Relaxed structures: SnC2O4

In SnC2O4, every Sn atom was replaced by Si, Ge or Pb. Each began in the structure of SnC2O4, and the atoms and the lattice relaxed within its symmetry.

SiC2O4 (C2/c), unstable to distortion according to a learned potential, relaxed in r2SCAN+rVV10 (VASP):
{"group": "C2/c", "cell": {"a": 10.591, "b": 4.857, "c": 8.584, "beta": 126.76}, "sites": [["C", "8f", 0.0791, 0.4507, 0.0317], ["O", "8f", 0.1253, 0.4498, 0.4351], ["O", "8f", 0.1493, 0.2863, 0.1701], ["Si", "4e", 0, 0.1939, 0.25]]}

SiC2O4 (C2/c), unstable to distortion according to a learned potential, relaxed in rev-vdW-DF2 (VASP):
{"group": "C2/c", "cell": {"a": 10.655, "b": 4.961, "c": 8.666, "beta": 126.95}, "sites": [["C", "8f", 0.0789, 0.4502, 0.0311], ["O", "8f", 0.1254, 0.4531, 0.4352], ["O", "8f", 0.1493, 0.2867, 0.1683], ["Si", "4e", 0, 0.1952, 0.25]]}

GeC2O4 (C2/c), relaxed in r2SCAN+rVV10 (VASP):
{"group": "C2/c", "cell": {"a": 10.246, "b": 5.13, "c": 8.242, "beta": 125.56}, "sites": [["C", "8f", 0.1979, 0.3026, 0.5311], ["Ge", "4e", 0, 0.086, 0.75], ["O", "8f", 0.0594, 0.2002, 0.4467], ["O", "8f", 0.245, 0.0207, 0.3416]]}

GeC2O4 (C2/c), relaxed in rev-vdW-DF2 (VASP):
{"group": "C2/c", "cell": {"a": 10.291, "b": 5.299, "c": 8.225, "beta": 125.12}, "sites": [["C", "8f", 0.1978, 0.3026, 0.531], ["Ge", "4e", 0, 0.0815, 0.75], ["O", "8f", 0.0601, 0.2026, 0.4492], ["O", "8f", 0.2467, 0.0223, 0.344]]}

PbC2O4 (C2/c), relaxed in r2SCAN+rVV10 (VASP):
{"group": "C2/c", "cell": {"a": 10.465, "b": 5.316, "c": 7.705, "beta": 122.74}, "sites": [["C", "8f", 0.1951, 0.3118, 0.5252], ["O", "8f", 0.0719, 0.1973, 0.4663], ["O", "8f", 0.2329, 0.481, 0.1182], ["Pb", "4e", 0, 0.1777, 0.75]]}

PbC2O4 (C2/c), relaxed in rev-vdW-DF2 (VASP):
{"group": "C2/c", "cell": {"a": 10.563, "b": 5.497, "c": 7.745, "beta": 123.89}, "sites": [["C", "8f", 0.1946, 0.3109, 0.5229], ["O", "8f", 0.0734, 0.195, 0.4692], ["O", "8f", 0.2294, 0.482, 0.1079], ["Pb", "4e", 0, 0.1722, 0.75]]}

PbC2O4 (C2/c), held on the lattice of SnC2O4, relaxed in r2SCAN+rVV10 (VASP):
{"group": "C2/c", "cell": {"a": 10.252, "b": 5.39, "c": 8.092, "beta": 124.45}, "sites": [["C", "8f", 0.1935, 0.3054, 0.5251], ["O", "8f", 0.0673, 0.1879, 0.4641], ["O", "8f", 0.2323, 0.4938, 0.1208], ["Pb", "4e", 0, 0.1731, 0.75]]}

PbC2O4 (C2/c), held on the lattice of SnC2O4, relaxed in rev-vdW-DF2 (VASP):
{"group": "C2/c", "cell": {"a": 10.34, "b": 5.473, "c": 8.082, "beta": 124.19}, "sites": [["C", "8f", 0.1935, 0.3065, 0.5242], ["O", "8f", 0.0686, 0.1897, 0.466], ["O", "8f", 0.2307, 0.4919, 0.1162], ["Pb", "4e", 0, 0.1695, 0.75]]}
